Relaxed structures: Cu3Si

The outermost plane of Cu on both faces of a (100) film of Cu3Si was replaced by Zn, Ag or Au. The film has 16 atoms in its cell. They relaxed, at the in-plane lattice that an earlier step gave it.

A (100) film of Cu3Si, about 7 Å thick, relaxed in PBEsol (VASP):
16
Lattice="3.5882 0 0 0 7.1323 0 0 0 18.3924" pbc="T T F"
Cu 0 1.928 6.549
Si 1.794 3.566 6.547
Cu 0 5.204 6.549
Cu 1.794 0 6.594
Si 0 0 8.168
Cu 1.794 1.86 8.295
Cu 1.794 5.273 8.295
Cu 0 3.566 8.505
Cu 1.794 0 9.887
Cu 0 1.706 10.098
Cu 0 5.426 10.098
Si 1.794 3.566 10.224
Si 0 0 11.846
Cu 1.794 1.638 11.843
Cu 0 3.566 11.798
Cu 1.794 5.495 11.843

A (100) film of Cu3Si, about 7 Å thick, relaxed in LDA (SIESTA):
16
Lattice="3.5882 0 0 0 7.1323 0 0 0 18.3924" pbc="T T F"
Cu 0 1.908 6.622
Si 1.794 3.566 6.564
Cu 0 5.224 6.622
Cu 1.794 0 6.658
Si 0 0 8.205
Cu 1.794 1.88 8.325
Cu 1.794 5.252 8.325
Cu 0 3.566 8.52
Cu 1.794 0 9.872
Cu 0 1.686 10.067
Cu 0 5.446 10.067
Si 1.794 3.566 10.188
Cu 0 3.566 11.734
Si 0 0 11.829
Cu 1.794 1.658 11.77
Cu 1.794 5.474 11.77

A (100) film of Cu3Si, about 7 Å thick, with Zn for the outermost Cu, relaxed in PBEsol (VASP):
16
Lattice="3.5882 0 0 0 7.1323 0 0 0 18.2942" pbc="T T F"
Zn 1.794 0 6.128
Zn 0 1.759 6.256
Zn 0 5.373 6.256
Si 1.794 3.566 6.414
Cu 0 3.566 8.144
Cu 1.794 1.699 8.204
Cu 1.794 5.433 8.204
Si 0 0 8.462
Si 1.794 3.566 9.832
Cu 0 1.867 10.091
Cu 0 5.265 10.091
Cu 1.794 0 10.15
Si 0 0 11.881
Zn 1.794 1.807 12.039
Zn 1.794 5.325 12.039
Zn 0 3.566 12.167

A (100) film of Cu3Si, about 7 Å thick, with Zn for the outermost Cu, relaxed in LDA (SIESTA):
16
Lattice="3.5882 0 0 0 7.1323 0 0 0 18.2942" pbc="T T F"
Zn 1.794 0 6.261
Zn 0 1.731 6.373
Si 1.794 3.566 6.401
Zn 0 5.401 6.373
Cu 0 3.566 8.149
Cu 1.794 1.714 8.234
Cu 1.794 5.418 8.234
Si 0 0 8.466
Si 1.794 3.566 9.828
Cu 1.794 0 10.146
Cu 0 1.852 10.06
Cu 0 5.28 10.06
Si 0 0 11.894
Zn 1.794 1.835 11.922
Zn 1.794 5.297 11.922
Zn 0 3.566 12.033

A (100) film of Cu3Si, about 7 Å thick, with Ag for the outermost Cu, relaxed in PBEsol (VASP):
16
Lattice="3.5882 0 0 0 7.1323 0 0 0 18.2942" pbc="T T F"
Ag 0 2.009 5.92
Ag 0 5.124 5.92
Ag 1.794 0 6.203
Si 1.794 3.566 6.585
Cu 1.794 1.764 8.222
Cu 1.794 5.368 8.222
Si 0 0 8.281
Cu 0 3.566 8.318
Cu 1.794 0 9.977
Si 1.794 3.566 10.014
Cu 0 1.802 10.072
Cu 0 5.33 10.072
Si 0 0 11.709
Ag 0 3.566 12.091
Ag 1.794 1.557 12.374
Ag 1.794 5.575 12.374

A (100) film of Cu3Si, about 7 Å thick, with Ag for the outermost Cu, relaxed in LDA (SIESTA):
16
Lattice="3.5882 0 0 0 7.1323 0 0 0 18.2942" pbc="T T F"
Ag 0 1.983 6.064
Ag 0 5.15 6.064
Ag 1.794 0 6.236
Si 1.794 3.566 6.617
Cu 1.794 1.781 8.246
Cu 1.794 5.351 8.246
Si 0 0 8.27
Cu 0 3.566 8.372
Cu 1.794 0 9.922
Cu 0 1.785 10.048
Si 1.794 3.566 10.024
Cu 0 5.347 10.048
Si 0 0 11.677
Ag 0 3.566 12.058
Ag 1.794 1.584 12.23
Ag 1.794 5.549 12.23

A (100) film of Cu3Si, about 7 Å thick, with Au for the outermost Cu, relaxed in PBEsol (VASP):
16
Lattice="3.5882 0 0 0 7.1323 0 0 0 18.2942" pbc="T T F"
Au 0 2.02 5.887
Au 0 5.112 5.887
Au 1.794 0 6.232
Si 1.794 3.566 6.44
Cu 1.794 1.79 8.237
Cu 1.794 5.342 8.237
Si 0 0 8.284
Cu 0 3.566 8.293
Cu 1.794 0 10.001
Si 1.794 3.566 10.011
Cu 0 1.776 10.057
Cu 0 5.357 10.057
Si 0 0 11.854
Au 0 3.566 12.062
Au 1.794 1.546 12.407
Au 1.794 5.586 12.407

A (100) film of Cu3Si, about 7 Å thick, with Au for the outermost Cu, relaxed in LDA (SIESTA):
16
Lattice="3.5882 0 0 0 7.1323 0 0 0 18.2942" pbc="T T F"
Au 0 2.016 5.992
Au 0 5.116 5.992
Au 1.794 0 6.275
Si 1.794 3.566 6.518
Si 0 0 8.265
Cu 1.794 1.81 8.261
Cu 1.794 5.322 8.261
Cu 0 3.566 8.367
Cu 1.794 0 9.928
Cu 0 1.756 10.033
Si 1.794 3.566 10.029
Cu 0 5.376 10.033
Si 0 0 11.777
Au 0 3.566 12.019
Au 1.794 1.55 12.302
Au 1.794 5.582 12.302
